Relaxed structures: Cd4HgSe5

Hydrostatic pressure was applied to Cd4HgSe5. The atoms and the lattice relaxed at each pressure.

Cd4HgSe5 (R3m), relaxed in HSE06 (our DFT code):
{"group": "R3m", "cell": {"a": 4.35, "c": 53.238}, "sites": [["Cd", "3a", 0, 0, 0.2002], ["Cd", "3a", 0, 0, 0.4005], ["Cd", "3a", 0, 0, 0.6001], ["Cd", "3a", 0, 0, 0.8003], ["Hg", "3a", 0, 0, 0.0001], ["Se", "3a", 0, 0, 0.1502], ["Se", "3a", 0, 0, 0.3504], ["Se", "3a", 0, 0, 0.5501], ["Se", "3a", 0, 0, 0.7503], ["Se", "3a", 0, 0, 0.9499]]}

Cd4HgSe5 (R3m), relaxed in vdW-DF3-opt1 (Quantum ESPRESSO):
{"group": "R3m", "cell": {"a": 4.334, "c": 52.962}, "sites": [["Cd", "3a", 0, 0, 0.1996], ["Cd", "3a", 0, 0, 0.4], ["Cd", "3a", 0, 0, 0.5993], ["Cd", "3a", 0, 0, 0.7998], ["Hg", "3a", 0, 0, 0.9999], ["Se", "3a", 0, 0, 0.0503], ["Se", "3a", 0, 0, 0.2496], ["Se", "3a", 0, 0, 0.45], ["Se", "3a", 0, 0, 0.6493], ["Se", "3a", 0, 0, 0.8498]]}

Cd4HgSe5 (R3m), relaxed in PBEsol0+SOC (our DFT code):
{"group": "R3m", "cell": {"a": 4.289, "c": 52.468}, "sites": [["Cd", "3a", 0, 0, 0.2002], ["Cd", "3a", 0, 0, 0.4003], ["Cd", "3a", 0, 0, 0.6003], ["Cd", "3a", 0, 0, 0.8003], ["Hg", "3a", 0, 0, 0.0002], ["Se", "3a", 0, 0, 0.1502], ["Se", "3a", 0, 0, 0.3503], ["Se", "3a", 0, 0, 0.5502], ["Se", "3a", 0, 0, 0.7502], ["Se", "3a", 0, 0, 0.9501]]}

Cd4HgSe5 (R3m), relaxed in LDA (CP2K):
{"group": "R3m", "cell": {"a": 4.28, "c": 52.309}, "sites": [["Cd", "3a", 0, 0, 0.2002], ["Cd", "3a", 0, 0, 0.4005], ["Cd", "3a", 0, 0, 0.6001], ["Cd", "3a", 0, 0, 0.8003], ["Hg", "3a", 0, 0, 0.0002], ["Se", "3a", 0, 0, 0.1502], ["Se", "3a", 0, 0, 0.3505], ["Se", "3a", 0, 0, 0.55], ["Se", "3a", 0, 0, 0.7503], ["Se", "3a", 0, 0, 0.9499]]}

Cd4HgSe5 (R3m), at 2 GPa, relaxed in HSE06 (our DFT code):
{"group": "R3m", "cell": {"a": 4.298, "c": 52.586}, "sites": [["Cd", "3a", 0, 0, 0.1997], ["Cd", "3a", 0, 0, 0.3999], ["Cd", "3a", 0, 0, 0.5995], ["Cd", "3a", 0, 0, 0.7998], ["Hg", "3a", 0, 0, 0.9999], ["Se", "3a", 0, 0, 0.0501], ["Se", "3a", 0, 0, 0.2497], ["Se", "3a", 0, 0, 0.4499], ["Se", "3a", 0, 0, 0.6495], ["Se", "3a", 0, 0, 0.8498]]}

Cd4HgSe5 (R3m), at 2 GPa, relaxed in PBEsol (our DFT code):
{"group": "R3m", "cell": {"a": 4.261, "c": 52.062}, "sites": [["Cd", "3a", 0, 0, 0.1996], ["Cd", "3a", 0, 0, 0.4], ["Cd", "3a", 0, 0, 0.5994], ["Cd", "3a", 0, 0, 0.7998], ["Hg", "3a", 0, 0, 0.9999], ["Se", "3a", 0, 0, 0.0503], ["Se", "3a", 0, 0, 0.2496], ["Se", "3a", 0, 0, 0.45], ["Se", "3a", 0, 0, 0.6494], ["Se", "3a", 0, 0, 0.8498]]}

Cd4HgSe5 (R3m), at 2 GPa, relaxed in r2SCAN (our DFT code):
{"group": "R3m", "cell": {"a": 4.295, "c": 52.508}, "sites": [["Cd", "3a", 0, 0, 0.1996], ["Cd", "3a", 0, 0, 0.3999], ["Cd", "3a", 0, 0, 0.5994], ["Cd", "3a", 0, 0, 0.7998], ["Hg", "3a", 0, 0, 0], ["Se", "3a", 0, 0, 0.0503], ["Se", "3a", 0, 0, 0.2496], ["Se", "3a", 0, 0, 0.45], ["Se", "3a", 0, 0, 0.6494], ["Se", "3a", 0, 0, 0.8498]]}

Cd4HgSe5 (R3m), at 2 GPa, relaxed in PBEsol0+SOC (our DFT code):
{"group": "R3m", "cell": {"a": 4.243, "c": 51.892}, "sites": [["Cd", "3a", 0, 0, 0.2002], ["Cd", "3a", 0, 0, 0.4004], ["Cd", "3a", 0, 0, 0.6003], ["Cd", "3a", 0, 0, 0.8003], ["Hg", "3a", 0, 0, 0.0002], ["Se", "3a", 0, 0, 0.1502], ["Se", "3a", 0, 0, 0.3503], ["Se", "3a", 0, 0, 0.5502], ["Se", "3a", 0, 0, 0.7502], ["Se", "3a", 0, 0, 0.95]]}

Cd4HgSe5 (R3m), at 2 GPa, relaxed in LDA (CP2K):
{"group": "R3m", "cell": {"a": 4.234, "c": 51.732}, "sites": [["Cd", "3a", 0, 0, 0.1996], ["Cd", "3a", 0, 0, 0.3999], ["Cd", "3a", 0, 0, 0.5994], ["Cd", "3a", 0, 0, 0.7998], ["Hg", "3a", 0, 0, 0.9999], ["Se", "3a", 0, 0, 0.0502], ["Se", "3a", 0, 0, 0.2497], ["Se", "3a", 0, 0, 0.45], ["Se", "3a", 0, 0, 0.6494], ["Se", "3a", 0, 0, 0.8498]]}

Cd4HgSe5 (R3m), at 4 GPa, relaxed in HSE06 (our DFT code):
{"group": "R3m", "cell": {"a": 4.254, "c": 52.028}, "sites": [["Cd", "3a", 0, 0, 0.2002], ["Cd", "3a", 0, 0, 0.4005], ["Cd", "3a", 0, 0, 0.6001], ["Cd", "3a", 0, 0, 0.8003], ["Hg", "3a", 0, 0, 0.0001], ["Se", "3a", 0, 0, 0.1502], ["Se", "3a", 0, 0, 0.3505], ["Se", "3a", 0, 0, 0.5501], ["Se", "3a", 0, 0, 0.7503], ["Se", "3a", 0, 0, 0.9498]]}

Cd4HgSe5 (R3m), at 4 GPa, relaxed in PBEsol (our DFT code):
{"group": "R3m", "cell": {"a": 4.219, "c": 51.519}, "sites": [["Cd", "3a", 0, 0, 0.2002], ["Cd", "3a", 0, 0, 0.4007], ["Cd", "3a", 0, 0, 0.6], ["Cd", "3a", 0, 0, 0.8004], ["Hg", "3a", 0, 0, 0.0001], ["Se", "3a", 0, 0, 0.1502], ["Se", "3a", 0, 0, 0.3507], ["Se", "3a", 0, 0, 0.55], ["Se", "3a", 0, 0, 0.7504], ["Se", "3a", 0, 0, 0.9497]]}

Cd4HgSe5 (R3m), at 4 GPa, relaxed in r2SCAN (our DFT code):
{"group": "R3m", "cell": {"a": 4.252, "c": 51.958}, "sites": [["Cd", "3a", 0, 0, 0.1996], ["Cd", "3a", 0, 0, 0.3999], ["Cd", "3a", 0, 0, 0.5994], ["Cd", "3a", 0, 0, 0.7998], ["Hg", "3a", 0, 0, 0], ["Se", "3a", 0, 0, 0.0503], ["Se", "3a", 0, 0, 0.2496], ["Se", "3a", 0, 0, 0.45], ["Se", "3a", 0, 0, 0.6493], ["Se", "3a", 0, 0, 0.8498]]}

Cd4HgSe5 (R3m), at 4 GPa, relaxed in PBEsol0+SOC (our DFT code):
{"group": "R3m", "cell": {"a": 4.204, "c": 51.387}, "sites": [["Cd", "3a", 0, 0, 0.2002], ["Cd", "3a", 0, 0, 0.4004], ["Cd", "3a", 0, 0, 0.6002], ["Cd", "3a", 0, 0, 0.8003], ["Hg", "3a", 0, 0, 0.0002], ["Se", "3a", 0, 0, 0.1502], ["Se", "3a", 0, 0, 0.3503], ["Se", "3a", 0, 0, 0.5501], ["Se", "3a", 0, 0, 0.7502], ["Se", "3a", 0, 0, 0.95]]}

Cd4HgSe5 (R3m), at 4 GPa, relaxed in LDA (CP2K):
{"group": "R3m", "cell": {"a": 4.194, "c": 51.223}, "sites": [["Cd", "3a", 0, 0, 0.1996], ["Cd", "3a", 0, 0, 0.3999], ["Cd", "3a", 0, 0, 0.5994], ["Cd", "3a", 0, 0, 0.7998], ["Hg", "3a", 0, 0, 0.9999], ["Se", "3a", 0, 0, 0.0502], ["Se", "3a", 0, 0, 0.2497], ["Se", "3a", 0, 0, 0.45], ["Se", "3a", 0, 0, 0.6494], ["Se", "3a", 0, 0, 0.8499]]}

Cd4HgSe5 (R3m), at 8 GPa, relaxed in HSE06 (our DFT code):
{"group": "R3m", "cell": {"a": 4.181, "c": 51.099}, "sites": [["Cd", "3a", 0, 0, 0.1996], ["Cd", "3a", 0, 0, 0.3999], ["Cd", "3a", 0, 0, 0.5994], ["Cd", "3a", 0, 0, 0.7998], ["Hg", "3a", 0, 0, 0.9999], ["Se", "3a", 0, 0, 0.0502], ["Se", "3a", 0, 0, 0.2497], ["Se", "3a", 0, 0, 0.45], ["Se", "3a", 0, 0, 0.6494], ["Se", "3a", 0, 0, 0.8498]]}

Cd4HgSe5 (R3m), at 8 GPa, relaxed in PBEsol (our DFT code):
{"group": "R3m", "cell": {"a": 4.149, "c": 50.611}, "sites": [["Cd", "3a", 0, 0, 0.1995], ["Cd", "3a", 0, 0, 0.4], ["Cd", "3a", 0, 0, 0.5992], ["Cd", "3a", 0, 0, 0.7998], ["Hg", "3a", 0, 0, 0], ["Se", "3a", 0, 0, 0.0504], ["Se", "3a", 0, 0, 0.2496], ["Se", "3a", 0, 0, 0.4501], ["Se", "3a", 0, 0, 0.6493], ["Se", "3a", 0, 0, 0.8499]]}

Cd4HgSe5 (R3m), at 8 GPa, relaxed in r2SCAN (our DFT code):
{"group": "R3m", "cell": {"a": 4.18, "c": 51.035}, "sites": [["Cd", "3a", 0, 0, 0.2002], ["Cd", "3a", 0, 0, 0.4007], ["Cd", "3a", 0, 0, 0.6001], ["Cd", "3a", 0, 0, 0.8004], ["Hg", "3a", 0, 0, 0], ["Se", "3a", 0, 0, 0.1502], ["Se", "3a", 0, 0, 0.3507], ["Se", "3a", 0, 0, 0.5499], ["Se", "3a", 0, 0, 0.7504], ["Se", "3a", 0, 0, 0.9496]]}

Cd4HgSe5 (R3m), at 8 GPa, relaxed in vdW-DF3-opt1 (Quantum ESPRESSO):
{"group": "R3m", "cell": {"a": 4.169, "c": 50.837}, "sites": [["Cd", "3a", 0, 0, 0.2002], ["Cd", "3a", 0, 0, 0.4008], ["Cd", "3a", 0, 0, 0.6], ["Cd", "3a", 0, 0, 0.8005], ["Hg", "3a", 0, 0, 0], ["Se", "3a", 0, 0, 0.1501], ["Se", "3a", 0, 0, 0.3508], ["Se", "3a", 0, 0, 0.5499], ["Se", "3a", 0, 0, 0.7504], ["Se", "3a", 0, 0, 0.9495]]}

Cd4HgSe5 (R3m), at 8 GPa, relaxed in PBEsol0+SOC (our DFT code):
{"group": "R3m", "cell": {"a": 4.138, "c": 50.529}, "sites": [["Cd", "3a", 0, 0, 0.1997], ["Cd", "3a", 0, 0, 0.3998], ["Cd", "3a", 0, 0, 0.5995], ["Cd", "3a", 0, 0, 0.7998], ["Hg", "3a", 0, 0, 0.9998], ["Se", "3a", 0, 0, 0.0501], ["Se", "3a", 0, 0, 0.2498], ["Se", "3a", 0, 0, 0.4499], ["Se", "3a", 0, 0, 0.6496], ["Se", "3a", 0, 0, 0.8499]]}

Cd4HgSe5 (R3m), at 8 GPa, relaxed in LDA (CP2K):
{"group": "R3m", "cell": {"a": 4.129, "c": 50.376}, "sites": [["Cd", "3a", 0, 0, 0.2002], ["Cd", "3a", 0, 0, 0.4007], ["Cd", "3a", 0, 0, 0.6], ["Cd", "3a", 0, 0, 0.8004], ["Hg", "3a", 0, 0, 0.0001], ["Se", "3a", 0, 0, 0.1501], ["Se", "3a", 0, 0, 0.3507], ["Se", "3a", 0, 0, 0.5499], ["Se", "3a", 0, 0, 0.7504], ["Se", "3a", 0, 0, 0.9497]]}
